Relaxed structures from a DFT study of B on N's site in Ta3N5 (Cmcm)

They can include metastable forms and reference structures, such as a clean host or a free molecule. Learned potentials proposed many of the starting structures, and made any amorphous part.

A periodic cell (BN49Ta30, charge +2), relaxed in r2SCAN:
80
Lattice="0 -10.2616 0 0 0 10.2984 -9.6807 -5.1308 0" pbc="T T T"
Ta -7.699 -11.664 0.577
Ta -3.86 -11.623 0.63
Ta -9.672 -6.646 0.635
Ta -5.803 -6.493 0.62
Ta -1.968 -6.532 0.579
N -9.679 -12.389 0.682
N -5.801 -12.234 0.722
N -3.872 -7.107 0.724
N -7.736 -7.086 0.809
N -1.937 -1.966 0.797
N -7.703 -9.818 1.185
N -3.87 -9.766 1.21
N -1.976 -4.688 1.186
N -5.807 -4.636 1.208
B -0.003 -10.244 2.444
N -7.724 -12.614 2.563
Ta -7.741 -8.323 2.564
Ta -3.895 -8.224 2.566
Ta -0.005 -7.967 2.606
N -5.775 -7.543 2.561
N -1.952 -7.47 2.567
Ta -1.954 -3.191 2.56
Ta -5.796 -3.094 2.565
N 0 -2.863 2.559
N -3.9 -2.408 2.558
N 0.001 -9.714 3.752
N -7.611 -9.778 3.95
N -3.863 -9.766 3.904
N -5.803 -4.636 3.905
N -2.062 -4.649 3.946
N -7.754 -7.082 4.323
N -1.924 -1.959 4.326
N -5.788 -12.236 4.393
N -9.676 -12.121 4.419
N -3.888 -7.106 4.397
Ta -3.861 -11.618 4.506
Ta -9.675 -6.555 4.471
Ta -5.812 -6.489 4.503
Ta -1.979 -6.476 4.546
Ta -7.694 -11.607 4.55
Ta -9.678 -13.989 5.722
Ta -3.89 -8.892 5.743
Ta -5.781 -3.759 5.743
Ta -7.736 -8.875 5.763
Ta -1.941 -3.739 5.758
N -7.743 -13.423 5.881
N -5.82 -8.277 5.906
N -1.925 -8.295 5.878
N -9.677 -8.221 5.877
N -3.851 -3.144 5.907
N -9.673 -5.583 6.337
N -7.755 -10.72 6.381
N -3.858 -10.734 6.354
N -5.82 -5.603 6.353
N -1.927 -5.589 6.379
N -9.676 -13.009 7.668
N -5.781 -12.925 7.696
Ta -7.659 -12.264 7.687
Ta -3.831 -12.253 7.717
N -7.772 -7.803 7.72
N -3.886 -7.798 7.694
Ta -9.666 -7.082 7.701
Ta -5.822 -7.124 7.71
Ta -1.998 -7.128 7.686
N -1.896 -2.673 7.724
N -7.75 -10.749 9.039
N -1.925 -5.618 9.04
N -3.868 -10.742 9.066
N -5.792 -5.612 9.063
N -9.678 -5.569 9.254
Ta -0.002 -8.771 9.444
N -7.719 -13.43 9.491
N -5.822 -8.286 9.517
N -1.953 -8.298 9.49
N -3.852 -3.158 9.517
N -9.674 -8.271 9.581
Ta -7.736 -8.919 9.665
Ta -3.898 -8.898 9.664
Ta -5.782 -3.769 9.664
Ta -1.946 -3.783 9.663

A periodic cell (BN49Ta30, charge +4), relaxed in r2SCAN:
80
Lattice="0 -10.2616 0 0 0 10.2984 -9.6807 -5.1308 0" pbc="T T T"
Ta -0.095 -1.507 0.54
Ta -7.75 -11.669 0.639
Ta -3.918 -11.637 0.649
Ta -5.683 -6.583 0.576
Ta -1.886 -6.535 0.639
N -5.843 -12.308 0.746
N -9.668 -12.464 0.765
N -3.812 -7.076 0.796
N -7.739 -6.8 0.844
N -1.989 -1.925 0.799
B -7.751 -5.346 1.077
N -3.907 -9.776 1.224
N -7.779 -9.73 1.183
N -6.468 -4.676 1.181
N -1.879 -4.662 1.22
N -5.808 -7.579 2.549
N -0.006 -2.444 2.547
Ta -5.857 -13.363 2.63
N -7.753 -12.572 2.593
Ta -7.747 -8.287 2.625
Ta -3.873 -8.269 2.61
N -1.93 -7.56 2.606
Ta -1.968 -3.14 2.596
N -3.913 -2.492 2.568
Ta -9.679 -13.279 2.732
N -0.02 -9.768 3.836
N -3.859 -9.784 3.942
N -7.72 -9.745 3.945
N -5.766 -4.648 3.894
N -1.964 -4.646 3.941
N -5.814 -12.234 4.376
N -7.755 -7.084 4.378
N -3.893 -7.106 4.395
N -0.003 -7.066 4.391
N -1.944 -1.971 4.371
Ta -3.862 -11.634 4.541
Ta -5.815 -6.507 4.524
Ta -1.993 -6.484 4.546
Ta -0.008 -1.386 4.487
Ta -7.713 -11.587 4.551
Ta -3.886 -8.899 5.784
Ta -0.015 -8.881 5.762
Ta -7.75 -8.84 5.805
Ta -5.802 -3.758 5.752
Ta -1.943 -3.755 5.778
N -7.747 -13.395 5.897
N -5.815 -8.262 5.924
N -1.942 -8.289 5.912
N -3.873 -3.157 5.924
N -0.01 -3.109 5.912
N -9.672 -5.59 6.339
N -3.886 -10.752 6.378
N -7.755 -10.706 6.38
N -5.864 -5.597 6.359
N -1.962 -5.606 6.387
N -5.803 -12.981 7.733
Ta -7.713 -12.258 7.675
Ta -3.836 -12.27 7.727
N -0.01 -7.857 7.705
N -7.758 -7.771 7.744
N -3.895 -7.82 7.736
Ta -5.803 -7.086 7.714
Ta -1.997 -7.13 7.711
Ta -0.011 -1.946 7.695
N -1.92 -2.693 7.757
N -7.753 -10.728 9.047
N -3.919 -10.756 9.083
N -5.63 -5.588 9.102
N -1.885 -5.626 9.083
N -0.168 -0.439 9.137
N -7.755 -13.343 9.482
Ta -0.003 -8.802 9.488
N -1.951 -8.296 9.54
Ta -7.739 -8.949 9.633
N -9.664 -8.215 9.621
N -5.824 -8.23 9.61
Ta -5.831 -3.71 9.589
N -3.878 -3.178 9.572
Ta -3.868 -8.924 9.68
Ta -1.972 -3.8 9.681

A periodic cell (BN49Ta30, charge -1, atomic moments summing to 0.7 μB), relaxed in r2SCAN:
80
Lattice="0 -10.2616 0 0 0 10.2984 -9.6807 -5.1308 0" pbc="T T T"
Ta -9.675 -6.608 0.545
Ta -7.705 -11.637 0.598
Ta -3.853 -11.635 0.603
Ta -5.811 -6.505 0.608
Ta -1.955 -6.507 0.598
N -5.784 -12.238 0.741
N -7.718 -7.154 0.73
N -3.883 -7.108 0.735
N -1.953 -2.03 0.73
N -9.673 -12.182 0.765
N -7.699 -9.789 1.206
N -3.858 -9.781 1.218
N -1.972 -4.66 1.208
N -5.81 -4.65 1.217
B -9.671 -14.998 1.489
N -7.695 -12.586 2.587
Ta -7.744 -8.254 2.558
Ta -3.878 -8.229 2.568
Ta -0.003 -8.029 2.565
N -9.678 -7.639 2.553
N -5.797 -7.554 2.566
N -1.976 -7.462 2.582
Ta -5.811 -3.099 2.568
Ta -1.946 -3.125 2.561
N -3.877 -2.421 2.571
N -9.674 -14.882 3.818
N -7.704 -9.77 3.919
N -3.861 -9.768 3.912
N -5.803 -4.638 3.913
N -1.96 -4.64 3.921
N -9.676 -12.167 4.443
N -5.785 -12.231 4.399
N -7.743 -7.088 4.358
N -3.885 -7.1 4.396
N -1.927 -1.958 4.36
Ta -7.711 -11.613 4.546
Ta -3.854 -11.618 4.519
Ta -9.674 -6.464 4.474
Ta -5.811 -6.488 4.521
Ta -1.953 -6.482 4.548
Ta -9.673 -14.003 5.718
Ta -7.747 -8.885 5.762
Ta -3.872 -8.886 5.763
Ta -5.795 -3.752 5.763
Ta -1.918 -3.754 5.765
N -7.731 -13.416 5.889
N -9.671 -8.285 5.878
N -5.804 -8.287 5.901
N -1.931 -8.288 5.892
N -3.858 -3.155 5.901
N -9.674 -5.6 6.312
N -7.74 -10.731 6.386
N -3.871 -10.74 6.364
N -5.799 -5.609 6.363
N -1.928 -5.601 6.385
N -9.668 -12.99 7.703
N -5.807 -12.975 7.711
Ta -7.753 -12.306 7.726
Ta -3.859 -12.283 7.711
N -7.73 -7.817 7.705
N -3.853 -7.841 7.71
Ta -5.783 -7.153 7.711
Ta -1.891 -7.179 7.727
Ta -9.662 -7.129 7.708
N -1.93 -2.687 7.705
N -9.669 -5.63 9.037
N -7.721 -10.76 9.053
N -3.864 -10.752 9.06
N -5.802 -5.622 9.06
N -1.938 -5.632 9.054
N -7.737 -13.429 9.547
N -9.672 -8.359 9.472
N -5.789 -8.304 9.507
N -1.924 -8.3 9.543
N -3.874 -3.175 9.506
Ta -7.719 -8.909 9.654
Ta -3.852 -8.899 9.671
Ta -5.817 -3.771 9.666
Ta -1.951 -3.78 9.659
Ta -9.673 -14.095 9.825

A periodic cell (BN49Ta30, charge +1, atomic moments summing to 0.6 μB), relaxed in r2SCAN:
80
Lattice="0 -10.2616 0 0 0 10.2984 -9.6807 -5.1308 0" pbc="T T T"
Ta -9.677 -6.765 0.494
Ta -7.706 -11.632 0.612
Ta -3.868 -11.636 0.622
Ta -5.804 -6.509 0.623
Ta -1.96 -6.503 0.615
N -7.722 -7.143 0.75
N -1.955 -2.015 0.745
N -5.792 -12.247 0.754
N -9.677 -12.149 0.766
N -3.883 -7.119 0.751
N -7.677 -9.783 1.196
N -3.854 -9.785 1.241
N -5.816 -4.655 1.239
N -1.992 -4.653 1.196
B -9.678 -15.07 1.672
N 0 -2.581 2.514
N -7.711 -12.572 2.598
Ta -7.735 -8.285 2.571
Ta -3.883 -8.224 2.583
Ta -0.002 -7.979 2.583
N -5.793 -7.564 2.581
N -1.965 -7.435 2.595
Ta -1.958 -3.155 2.571
Ta -5.809 -3.096 2.587
N -3.885 -2.432 2.581
N -9.677 -15.107 3.12
N -7.745 -9.794 3.932
N -3.856 -9.763 3.929
N -1.932 -4.661 3.931
N -5.82 -4.633 3.931
N -7.751 -7.088 4.338
N -1.922 -1.958 4.341
N -5.792 -12.222 4.411
N -3.884 -7.094 4.409
Ta -9.675 -6.472 4.393
Ta -3.847 -11.619 4.522
N 0 -7.195 4.515
Ta -5.82 -6.487 4.528
Ta -7.703 -11.634 4.574
Ta -1.967 -6.501 4.573
Ta -7.759 -8.887 5.765
Ta -3.895 -8.886 5.772
N -9.675 -8.226 5.842
Ta -5.782 -3.756 5.777
Ta -1.919 -3.756 5.767
N -7.71 -13.422 5.935
N -5.821 -8.281 5.91
N -1.961 -8.287 5.939
N -3.85 -3.15 5.906
Ta -9.68 -13.854 6.015
N -9.679 -5.539 6.154
N -7.742 -10.727 6.4
N -3.874 -10.737 6.371
N -5.788 -5.608 6.374
N -1.931 -5.596 6.4
N -5.794 -12.949 7.738
Ta -3.846 -12.259 7.713
N -7.752 -7.791 7.703
N -3.874 -7.821 7.74
Ta -9.665 -7.076 7.665
Ta -5.807 -7.132 7.718
N -1.916 -2.659 7.703
N -9.675 -12.966 7.755
Ta -7.683 -12.279 7.766
Ta -1.977 -7.149 7.767
N -7.704 -10.752 9.063
N -3.866 -10.751 9.081
N -9.67 -5.624 9.076
N -5.816 -5.62 9.081
N -1.978 -5.623 9.065
N -9.675 -8.321 9.441
N -5.794 -8.304 9.516
N -3.879 -3.175 9.515
N -7.761 -13.445 9.571
N -1.91 -8.318 9.567
Ta -7.691 -8.908 9.652
Ta -3.854 -8.908 9.701
Ta -5.821 -3.778 9.699
Ta -1.992 -3.778 9.652
Ta -9.678 -14.108 9.953

A periodic cell (BN49Ta30, charge +3, atomic moments summing to 0.6 μB), relaxed in r2SCAN:
80
Lattice="0 -10.2616 0 0 0 10.2984 -9.6807 -5.1308 0" pbc="T T T"
Ta -7.747 -11.66 0.641
Ta -3.909 -11.633 0.643
Ta -5.687 -6.582 0.574
Ta -1.884 -6.529 0.633
Ta -0.106 -1.389 0.57
N -9.667 -12.431 0.777
N -5.838 -12.294 0.753
N -3.815 -7.074 0.792
N -1.994 -1.929 0.806
N -7.741 -6.785 0.859
B -7.732 -5.333 1.075
N -3.907 -9.773 1.222
N -7.769 -9.722 1.174
N -6.448 -4.663 1.178
N -1.87 -4.662 1.224
Ta -5.858 -13.359 2.631
N -7.756 -12.578 2.593
Ta -7.759 -8.279 2.604
Ta -3.877 -8.269 2.608
N -5.807 -7.573 2.551
N -1.939 -7.56 2.604
Ta -1.963 -3.134 2.584
N -3.915 -2.494 2.574
N -0.009 -2.44 2.55
Ta -0.011 -8.164 2.715
N -0.014 -9.777 3.833
N -3.867 -9.788 3.94
N -7.727 -9.749 3.933
N -5.769 -4.65 3.893
N -1.968 -4.647 3.939
N -5.819 -12.234 4.378
N -7.753 -7.087 4.376
N -3.893 -7.109 4.397
N -0.009 -7.07 4.381
N -1.947 -1.974 4.375
Ta -7.725 -11.592 4.546
Ta -3.864 -11.638 4.539
Ta -5.816 -6.509 4.521
Ta -1.989 -6.483 4.547
Ta -0.009 -1.39 4.496
Ta -3.89 -8.902 5.785
Ta -0.021 -8.896 5.767
Ta -7.754 -8.849 5.786
Ta -5.807 -3.76 5.757
Ta -1.941 -3.754 5.78
N -7.751 -13.399 5.893
N -5.817 -8.269 5.919
N -1.945 -8.298 5.912
N -3.877 -3.16 5.921
N -0.008 -3.124 5.906
N -9.674 -5.601 6.335
N -3.889 -10.757 6.378
N -7.763 -10.714 6.378
N -5.858 -5.602 6.358
N -1.956 -5.611 6.387
N -5.81 -12.988 7.73
Ta -7.736 -12.272 7.678
Ta -3.842 -12.275 7.731
N -0.013 -7.88 7.719
N -7.751 -7.79 7.74
N -3.892 -7.826 7.732
Ta -5.796 -7.098 7.718
Ta -1.97 -7.141 7.719
N -1.927 -2.705 7.748
Ta 0 -1.964 7.727
N -7.783 -10.731 9.044
N -3.921 -10.753 9.079
N -5.637 -5.589 9.091
N -1.875 -5.615 9.082
N -0.095 -0.446 9.072
N -7.756 -13.342 9.495
N -1.956 -8.286 9.539
Ta -9.68 -13.971 9.561
Ta -7.757 -8.942 9.609
N -9.663 -8.183 9.645
N -5.832 -8.231 9.612
Ta -5.829 -3.714 9.597
N -3.876 -3.177 9.572
Ta -3.863 -8.916 9.679
Ta -1.949 -3.782 9.684

A periodic cell (BN49Ta30, charge +6), relaxed in r2SCAN:
80
Lattice="0 -10.2616 0 0 0 10.2984 -9.6807 -5.1308 0" pbc="T T T"
Ta -5.602 -6.683 0.521
Ta -0.131 -1.68 0.503
Ta -3.933 -11.631 0.64
Ta -1.854 -6.551 0.625
N -5.857 -12.292 0.746
Ta -7.75 -11.698 0.654
N -3.783 -7.05 0.74
N -9.666 -12.581 0.754
N -2.011 -1.945 0.779
N -7.8 -9.716 1.137
N -3.872 -9.763 1.198
N -7.876 -6.475 1.171
N -1.888 -4.681 1.209
N -6.154 -4.609 1.239
B -7.297 -5.295 1.391
N -5.814 -7.614 2.474
N -0.037 -2.524 2.544
N -7.761 -12.565 2.61
Ta -7.754 -8.316 2.636
Ta -3.879 -8.29 2.612
N -1.958 -7.524 2.603
Ta -1.98 -3.17 2.598
N -3.909 -2.432 2.578
Ta -5.813 -13.288 2.676
Ta -0.034 -8.091 2.788
N -0.002 -9.765 3.767
N -7.74 -9.756 3.947
N -3.875 -9.776 3.937
N -5.799 -4.624 3.9
N -1.988 -4.643 3.948
N -5.807 -12.204 4.421
N -7.765 -7.089 4.357
N -3.931 -7.103 4.377
N -0.031 -7.044 4.435
N -1.936 -1.97 4.365
Ta -3.843 -11.62 4.546
Ta -5.838 -6.487 4.518
Ta -0.017 -1.384 4.458
Ta -7.716 -11.588 4.567
Ta -2.043 -6.475 4.55
Ta -7.757 -8.851 5.794
Ta -3.917 -8.892 5.775
Ta -0.038 -8.855 5.761
Ta -5.796 -3.747 5.751
Ta -1.947 -3.744 5.776
N -7.756 -13.408 5.881
N -5.841 -8.258 5.914
N -1.973 -8.282 5.903
N -3.867 -3.144 5.92
N -0.011 -3.088 5.917
N -5.864 -5.596 6.347
N -0.023 -0.444 6.322
N -7.741 -10.708 6.392
N -3.865 -10.737 6.38
N -2.018 -5.589 6.384
Ta -7.7 -12.284 7.647
N -0.027 -7.834 7.65
Ta -0.008 -1.921 7.648
N -5.797 -12.98 7.718
Ta -3.826 -12.258 7.706
N -7.777 -7.787 7.746
N -3.941 -7.807 7.74
Ta -5.842 -7.069 7.686
Ta -2.049 -7.118 7.68
N -1.907 -2.665 7.768
N -7.766 -10.816 9.043
N -3.95 -10.767 9.071
N -5.718 -5.604 9.107
N -1.868 -5.647 9.073
N -0.048 -0.433 9.277
Ta -0.031 -8.769 9.396
N -7.757 -13.391 9.486
Ta -7.741 -9.045 9.55
N -1.971 -8.307 9.495
Ta -3.864 -8.949 9.644
N -9.656 -8.286 9.612
N -5.871 -8.26 9.643
Ta -5.817 -3.71 9.55
N -3.885 -3.184 9.564
Ta -2.006 -3.833 9.663

A periodic cell (BN49Ta30, charge +5, atomic moments summing to 0.5 μB), relaxed in r2SCAN:
80
Lattice="0 -10.2616 0 0 0 10.2984 -9.6807 -5.1308 0" pbc="T T T"
Ta -5.63 -6.623 0.544
Ta -0.116 -1.592 0.514
Ta -7.744 -11.684 0.645
Ta -3.924 -11.639 0.646
Ta -1.867 -6.539 0.632
N -5.842 -12.317 0.741
N -9.661 -12.511 0.754
N -3.786 -7.077 0.783
N -1.998 -1.945 0.785
N -7.753 -6.754 0.91
N -3.889 -9.776 1.214
N -7.784 -9.734 1.168
B -7.59 -5.38 1.162
N -6.395 -4.662 1.204
N -1.871 -4.67 1.214
N -5.797 -7.592 2.533
N -0.011 -2.456 2.54
Ta -5.838 -13.345 2.645
N -7.748 -12.561 2.597
Ta -7.737 -8.296 2.628
Ta -3.866 -8.279 2.613
N -1.93 -7.546 2.608
Ta -1.966 -3.151 2.598
N -3.907 -2.475 2.571
Ta -0.004 -8.119 2.756
N -0.006 -9.763 3.809
N -3.858 -9.784 3.939
N -7.716 -9.749 3.945
N -5.758 -4.642 3.893
N -1.962 -4.643 3.942
N -5.805 -12.23 4.388
N -7.753 -7.082 4.362
N -3.897 -7.107 4.39
N -0.006 -7.054 4.409
N -1.935 -1.97 4.368
Ta -3.85 -11.631 4.539
Ta -5.812 -6.503 4.51
Ta -2.003 -6.479 4.545
Ta -0.006 -1.382 4.47
Ta -7.705 -11.588 4.553
Ta -5.794 -3.757 5.748
Ta -3.892 -8.898 5.779
Ta -0.016 -8.868 5.756
Ta -7.745 -8.845 5.796
Ta -1.938 -3.747 5.776
N -7.743 -13.399 5.89
N -5.82 -8.26 5.917
N -1.948 -8.286 5.907
N -3.864 -3.154 5.922
N -0.002 -3.094 5.913
N -9.679 -5.579 6.334
N -7.745 -10.703 6.38
N -3.873 -10.748 6.376
N -5.863 -5.599 6.352
N -1.982 -5.596 6.382
N -5.793 -12.983 7.725
Ta -7.698 -12.26 7.66
Ta -3.825 -12.264 7.715
N -7.76 -7.773 7.748
N -3.91 -7.819 7.735
N -0.013 -7.828 7.671
Ta -9.678 -7.064 7.667
Ta -5.814 -7.078 7.694
Ta -2.021 -7.119 7.691
N -1.906 -2.678 7.761
N -7.735 -10.752 9.043
N -3.927 -10.763 9.078
N -5.642 -5.594 9.105
N -1.884 -5.634 9.079
N -0.083 -0.424 9.206
Ta -0.014 -8.765 9.426
N -7.754 -13.356 9.471
N -1.957 -8.299 9.515
Ta -7.726 -8.982 9.611
N -9.659 -8.24 9.619
N -5.83 -8.238 9.629
Ta -5.824 -3.706 9.568
N -3.878 -3.185 9.564
Ta -3.858 -8.938 9.665
Ta -1.988 -3.814 9.671

A periodic cell (BN49Ta30, charge -2), relaxed in r2SCAN:
80
Lattice="0 -10.2616 0 0 0 10.2984 -9.6807 -5.1308 0" pbc="T T T"
Ta -7.663 -11.627 0.619
Ta -3.836 -11.638 0.611
Ta -9.677 -6.452 0.565
Ta -5.842 -6.506 0.606
Ta -2.016 -6.496 0.621
B 0 -7.001 0.715
N -5.744 -12.299 0.757
N -3.938 -7.169 0.764
N -7.76 -7.095 0.761
N -1.919 -1.965 0.752
N -7.667 -9.764 1.217
N -3.853 -9.8 1.233
N -5.819 -4.67 1.23
N -2.006 -4.633 1.216
N -0.016 -9.794 1.282
Ta -0.011 -8.175 2.469
N -7.695 -12.716 2.607
Ta -3.898 -8.251 2.582
Ta -7.77 -8.247 2.577
N -1.994 -7.582 2.607
N -5.833 -7.544 2.596
Ta -5.804 -3.121 2.574
Ta -1.936 -3.118 2.569
N -0.003 -2.46 2.593
N -3.852 -2.418 2.588
N -9.661 -14.899 3.945
N -7.744 -9.784 3.919
N -3.9 -9.786 3.927
N -5.778 -4.654 3.926
N -1.937 -4.652 3.919
N -5.793 -12.238 4.403
N -7.753 -7.103 4.399
N -3.889 -7.109 4.408
N -0.001 -7.069 4.391
N -1.931 -1.971 4.396
Ta -7.746 -11.644 4.521
Ta -3.865 -11.635 4.529
Ta -5.812 -6.505 4.523
Ta -1.926 -6.513 4.519
Ta 0 -1.35 4.514
Ta -9.679 -14.03 5.746
Ta -7.76 -8.897 5.764
Ta -3.882 -8.889 5.774
Ta -5.799 -3.762 5.769
Ta -1.925 -3.765 5.761
N -7.735 -13.427 5.908
N -9.679 -8.3 5.914
N -5.817 -8.299 5.907
N -1.936 -8.296 5.905
N -3.859 -3.167 5.91
N -7.736 -10.747 6.367
N -3.855 -10.743 6.375
N -5.825 -5.612 6.375
N -1.947 -5.615 6.365
N -0.013 -0.477 6.379
N -5.785 -12.968 7.709
N -9.676 -12.905 7.722
Ta -7.725 -12.283 7.72
Ta -3.848 -12.28 7.722
N -7.748 -7.819 7.71
N -3.885 -7.839 7.702
Ta -5.804 -7.152 7.717
Ta -1.927 -7.151 7.717
Ta -9.665 -7.123 7.739
N -1.924 -2.69 7.712
N -3.89 -10.752 9.074
N -7.649 -10.742 9.053
N -9.663 -5.609 9.081
N -5.784 -5.623 9.072
N -2.026 -5.612 9.051
N -7.702 -13.454 9.498
N -9.677 -8.333 9.525
N -5.821 -8.295 9.507
N -1.973 -8.32 9.493
N -3.851 -3.164 9.515
Ta -7.746 -8.912 9.675
Ta -3.888 -8.892 9.691
Ta -5.79 -3.76 9.681
Ta -1.93 -3.78 9.666
Ta 0 -8.773 9.755

A periodic cell (BN49Ta30), relaxed in r2SCAN:
80
Lattice="0 -10.2616 0 0 0 10.2984 -9.6807 -5.1308 0" pbc="T T T"
Ta -2.094 -6.741 0.513
Ta -3.823 -11.688 0.635
Ta -5.887 -6.502 0.613
Ta -0.013 -1.304 0.618
Ta -7.652 -11.645 0.651
N -3.98 -7.159 0.746
N -5.753 -12.246 0.757
N -7.792 -7.081 0.75
N -1.907 -2.13 0.76
N -7.687 -9.764 1.21
N -3.855 -9.831 1.21
N -0.027 -9.706 1.199
N -1.183 -4.845 1.16
N -5.824 -4.662 1.222
B -0.256 -5.809 1.537
Ta -0.02 -7.949 2.286
N -7.678 -12.696 2.567
Ta -3.916 -8.287 2.582
Ta -7.756 -8.236 2.593
N -2.058 -7.661 2.605
N -9.666 -7.53 2.588
N -5.86 -7.53 2.583
Ta -5.807 -3.128 2.574
N -3.831 -2.482 2.58
Ta -1.888 -3.128 2.663
N -9.679 -14.862 3.88
N -7.766 -9.786 3.912
N -3.942 -9.821 3.929
N -5.801 -4.658 3.93
N -2.011 -4.693 3.887
N -5.798 -12.256 4.404
N -7.76 -7.107 4.418
N -3.92 -7.145 4.417
N -0.015 -7.052 4.364
N -1.92 -2.005 4.359
Ta -7.763 -11.66 4.513
Ta -3.888 -11.66 4.529
Ta -1.962 -6.582 4.491
Ta -5.822 -6.507 4.519
Ta -9.667 -6.426 4.48
Ta -7.756 -8.907 5.749
Ta -0.008 -8.897 5.658
Ta -3.895 -8.927 5.77
Ta -5.815 -3.773 5.764
Ta -1.936 -3.796 5.755
N -7.754 -13.425 5.907
N -5.82 -8.322 5.923
N -1.952 -8.298 5.892
N -3.861 -3.194 5.916
N -0.015 -3.176 5.909
N -7.732 -10.756 6.366
N -3.835 -10.787 6.377
N -5.816 -5.623 6.376
N -1.933 -5.64 6.354
N -0.024 -0.468 6.358
N -5.808 -12.964 7.734
Ta -7.763 -12.27 7.715
N -3.875 -7.88 7.73
N -7.745 -7.813 7.698
N -0.023 -7.791 7.741
Ta -9.651 -7.155 7.673
Ta -5.807 -7.157 7.705
Ta -1.949 -7.137 7.681
N -1.925 -2.8 7.748
Ta -3.87 -2.065 7.726
N -7.838 -10.764 9.082
N -3.843 -10.799 9.068
N -2.113 -5.651 9.1
N -5.85 -5.624 9.067
N -0.021 -0.493 9.066
N -9.656 -8.28 9.486
N -5.837 -8.33 9.521
Ta -9.662 -14.034 9.618
N -7.749 -13.399 9.565
N -1.949 -8.296 9.578
Ta -1.876 -3.777 9.617
N -3.849 -3.225 9.558
Ta -3.953 -8.957 9.661
Ta -7.78 -8.916 9.665
Ta -5.803 -3.774 9.675

A periodic cell (BN49Ta30, charge +2), relaxed in r2SCAN:
80
Lattice="0 -10.2616 0 0 0 10.2984 -9.6807 -5.1308 0" pbc="T T T"
Ta -7.887 -11.824 0.572
Ta -3.897 -11.66 0.629
Ta -1.884 -6.652 0.573
Ta -5.816 -6.518 0.63
Ta -0.001 -1.412 0.613
N -7.746 -7.178 0.747
N -1.944 -2.068 0.748
N -5.861 -12.175 0.787
N -3.843 -7.045 0.775
B -9.671 -10.329 1.189
N -8.349 -9.781 1.237
N -3.843 -9.794 1.209
N -0.05 -9.823 1.214
N -5.857 -4.66 1.221
N -1.328 -4.677 1.232
N -7.824 -12.73 2.508
N -1.887 -7.593 2.505
Ta -0.02 -8.354 2.585
Ta -3.864 -8.264 2.558
Ta -7.762 -8.223 2.624
N -5.809 -7.622 2.56
Ta -5.834 -3.115 2.554
Ta -1.912 -3.093 2.608
N -3.877 -2.49 2.562
N -0.001 -2.367 2.598
N -9.672 -14.931 3.941
N -7.701 -9.796 3.893
N -3.86 -9.803 3.916
N -5.806 -4.669 3.918
N -1.972 -4.665 3.89
N -5.841 -12.252 4.346
N -7.738 -7.12 4.383
N -3.856 -7.123 4.351
N -0.011 -7.124 4.384
N -1.948 -1.99 4.374
Ta -3.901 -11.656 4.519
Ta -7.769 -11.648 4.522
Ta -5.781 -6.512 4.53
Ta -1.927 -6.516 4.526
Ta 0 -1.387 4.542
Ta -1.952 -3.776 5.745
Ta -7.724 -8.909 5.76
Ta -3.866 -8.923 5.75
Ta -0.006 -8.906 5.786
Ta -5.822 -3.789 5.754
N -7.749 -13.437 5.909
N -9.678 -8.311 5.895
N -5.793 -8.307 5.911
N -1.941 -8.301 5.913
N -3.883 -3.175 5.901
N -7.765 -10.762 6.351
N -3.893 -10.773 6.363
N -5.803 -5.639 6.371
N -1.931 -5.626 6.352
N -0.021 -0.499 6.381
N -5.821 -12.969 7.73
Ta -7.747 -12.276 7.709
Ta -3.897 -12.297 7.717
N -7.73 -7.9 7.735
N -3.861 -7.847 7.744
N -0.007 -7.849 7.725
Ta -9.665 -7.191 7.701
Ta -5.771 -7.164 7.728
Ta -1.922 -7.136 7.711
N -1.947 -2.763 7.735
N -7.772 -10.788 9.099
N -3.859 -10.771 9.068
N -9.657 -5.672 9.064
N -5.822 -5.636 9.077
N -1.955 -5.637 9.089
N -7.779 -13.442 9.546
N -9.679 -8.297 9.476
Ta -0.007 -8.969 9.631
Ta -7.767 -8.904 9.626
N -5.808 -8.339 9.572
N -1.902 -8.278 9.58
Ta -1.93 -3.752 9.603
N -3.884 -3.2 9.563
Ta -3.878 -8.927 9.661
Ta -5.823 -3.784 9.678

A periodic cell (BN49Ta30, charge +4), relaxed in r2SCAN:
80
Lattice="0 -10.2616 0 0 0 10.2984 -9.6807 -5.1308 0" pbc="T T T"
Ta -7.65 -11.76 0.577
Ta -3.82 -11.656 0.645
Ta -2.034 -6.625 0.568
Ta -9.676 -6.544 0.636
Ta -5.858 -6.526 0.638
N -7.761 -7.233 0.748
N -5.784 -12.187 0.785
N -3.9 -7.058 0.786
N -1.918 -2.104 0.751
N -8.34 -9.865 1.227
N -3.814 -9.793 1.214
N -0.013 -9.764 1.187
B -0.001 -5.052 1.216
N -5.874 -4.662 1.221
N -1.346 -4.743 1.225
N -7.791 -12.725 2.5
N -1.892 -7.596 2.499
Ta -3.861 -8.28 2.587
Ta -0.006 -8.341 2.621
N -5.815 -7.619 2.572
Ta -5.826 -3.148 2.595
N -3.867 -2.481 2.572
N -0.001 -2.356 2.596
Ta -7.75 -8.225 2.668
Ta -1.931 -3.092 2.666
N -9.661 -14.916 3.948
N -7.682 -9.792 3.901
N -3.866 -9.801 3.93
N -5.799 -4.67 3.935
N -1.985 -4.661 3.9
N -5.834 -12.253 4.362
N -7.739 -7.116 4.388
N -3.851 -7.124 4.363
N -0.003 -7.109 4.377
N -1.945 -1.985 4.383
Ta -7.759 -11.652 4.533
Ta -3.911 -11.649 4.536
Ta -5.772 -6.518 4.538
Ta -1.926 -6.52 4.532
Ta 0 -1.374 4.546
Ta -7.727 -8.899 5.763
Ta -3.857 -8.919 5.765
Ta 0.001 -8.885 5.8
Ta -5.822 -3.786 5.773
Ta -1.952 -3.767 5.759
N -7.745 -13.412 5.921
N -9.678 -8.295 5.901
N -5.79 -8.303 5.923
N -1.933 -8.282 5.922
N -3.886 -3.172 5.919
N -3.898 -10.768 6.375
N -7.789 -10.748 6.359
N -5.794 -5.637 6.376
N -1.899 -5.617 6.358
N -0.018 -0.482 6.38
N -9.679 -12.951 7.739
Ta -3.92 -12.287 7.718
Ta -7.743 -12.237 7.715
N -7.727 -7.875 7.728
Ta -9.675 -7.161 7.689
Ta -5.747 -7.157 7.717
Ta -1.92 -7.106 7.71
N -1.951 -2.743 7.731
N -5.838 -12.975 7.758
N -3.839 -7.843 7.76
N -3.826 -10.772 9.078
N -7.624 -10.743 9.111
N -9.672 -5.642 9.056
N -5.847 -5.638 9.079
N -2.059 -5.61 9.107
Ta -7.747 -8.848 9.55
N 0.001 -3.123 9.484
N -7.794 -13.373 9.637
Ta -0.003 -8.97 9.621
N -5.795 -8.325 9.568
N -1.89 -8.24 9.64
Ta -1.94 -3.714 9.552
N -3.887 -3.193 9.569
Ta -3.879 -8.939 9.662
Ta -5.808 -3.806 9.678
